Computed properties of Ru2AsSi (Fm-3m)

This crystal was derived from Ru2GeSi (Fm-3m; itself made from RuSi by substitution) by replacing Ge by As.

VASP relaxed the cell in PBE, with PBE PAW potentials (Si, As, Ru_pv), a 500 eV cutoff, Gaussian smearing of 0.1 eV. A copy was also relaxed with the machine-learned potential SevenNet-l3i5.

Computing times, on virtual CPUs of a shared server
Method | k-points | One run
PBE (VASP) | 11×11×11 | 26 s on 1 CPU
r2SCAN (VASP) | 11×11×11 | 58 s on 1 CPU
SevenNet-l3i5 | n/a | 1 s on 1 CPU
One run is the wall time to compute the 4-atom cell from scratch, at fixed geometry with those k-points, plus any analysis of its bands, orbitals and charges, which differs between methods.

The plasma energy is the unscreened one, from the bands' slopes on the Fermi surface, which was sampled on a fine grid of its own, and not on the k-mesh. It is not the plasmon's energy, which is shifted by transitions between bands. Among metals that have been measured, Drude fits to optical data mostly come within 10% of such values for simple and noble metals. They are up to about 40% lower for transition metals and their compounds, and lower still for strongly correlated ones. The product ρλ of resistivity and mean free path follows from the Fermi surface alone, which was sampled on a fine grid of its own, and not on the k-mesh. It assumes one mean free path λ for all electrons, and gives neither ρ nor λ by itself. The smaller it is, the less resistivity a thin film's or wire's surfaces add. As a guide to real films it is rough: among metals that have been measured, fits to resistivity against thickness match it for some, and are larger for most, at times tenfold.

The crystal is cubic (Fm-3m). Its primitive cell in fractional coordinates:
a, b, c = 4.261, 4.261, 4.261 Å; α, β, γ = 60°, 60°, 60°
Si 0 0 0
As 0.5 0.5 0.5
Ru 0.25 0.25 0.25
Ru 0.75 0.75 0.75

Property | Method and value
Formation energy (eV/atom) | PBE gives −0.223, SevenNet-l3i5 gives −0.224
Volume per atom (Å³) | PBE gives 13.67, SevenNet-l3i5 gives 13.50
Drude plasma energy (mean over directions), in eV | PBE gives 6.07
Resistivity times mean free path, ρλ (mean over directions), in 10⁻¹⁶ Ω m² | PBE gives 9.0

It has no band gap in PBE, and the states at the Fermi level are mainly Ru d.

At 0 K, PBE finds no imaginary vibration at the zone centre, though SevenNet-l3i5 finds it unstable, with imaginary vibration in a supercell of 32 atoms (down to 48i cm⁻¹).